Tetragonal Bi2RuVO6 from first principles

Bi2RuVO6 was built from Bi2RuFeO6 (P2/m; itself made from BiFeO3 by substitution) by replacing Fe by V.

The geometry is from PBEsol (VASP, 520 eV cutoff) under symmetry constraints. Single-point runs followed with r2SCAN (VASP). Values from the machine-learned potential CHGNet 0.3.0 follow a separate relaxation.

Computing times, on virtual CPUs of a shared Intel Xeon (Granite Rapids) server
Method | k-points | One run
PBEsol (VASP) | 9×6×6 | 2.7 min on 4 CPUs
r2SCAN (VASP) | 9×6×6 | 12 min on 2 CPUs
CHGNet 0.3.0 | n/a | under 1 s on 1 CPU
One run is the wall time to compute the 10-atom cell from scratch, at fixed geometry with those k-points, plus any analysis of its bands, orbitals and charges, which differs between methods.

A machine-learned potential finds that this structure, once disturbed, distorts and gains at least 186 meV per atom. PBEsol often misses the gap of magnetic compounds like this one. The density of states is a broadened average over interpolated bands, and can be 20% or more from the value at the Fermi level itself. The spins were started parallel, and another order may lie lower. A review of the runs doubts the density of states, spin moment per atom and formation energy from r2SCAN (VASP), as the run may have ended in a false, metastable or unconverged electronic or spin state.

The crystal is tetragonal (P4/mmm). Its primitive cell in extended XYZ format, in Å:
10
Lattice="3.988 0 0.0194 0 5.4361 0 -0.0264 0 5.4361" pbc="T T T"
O 1.987 4.104 1.396
O -0.013 0 2.718
O 1.987 1.332 1.396
O 1.974 1.332 4.06
O 0 2.718 0
O 1.974 4.104 4.06
V 1.981 0 2.728
Ru 1.994 2.718 0.01
Bi 0 0 0
Bi -0.013 2.718 2.718

At 0 K, CHGNet 0.3.0 finds it unstable, with imaginary vibration at the zone centre (down to 225i cm⁻¹).

Method | Formation energy (eV/atom) | Spin moment per atom (μB) | Volume per atom (Å³) | Density of states at E_F (states/eV per atom)
PBEsol | −1.295 | 0.06 | 11.79 | 0.62
CHGNet 0.3.0 | n/a | n/a | 12.45 | n/a
r2SCAN | n/a | 0.00 | n/a | 0.65

It has no band gap in PBEsol, and the states at the Fermi level are mainly V d and Ru d. The hybrid HSE06 in our DFT code has no result, as its electronic state failed the program's own checks. The hybrid HSE06 in the program VASP has no result, as it failed a test of convergence.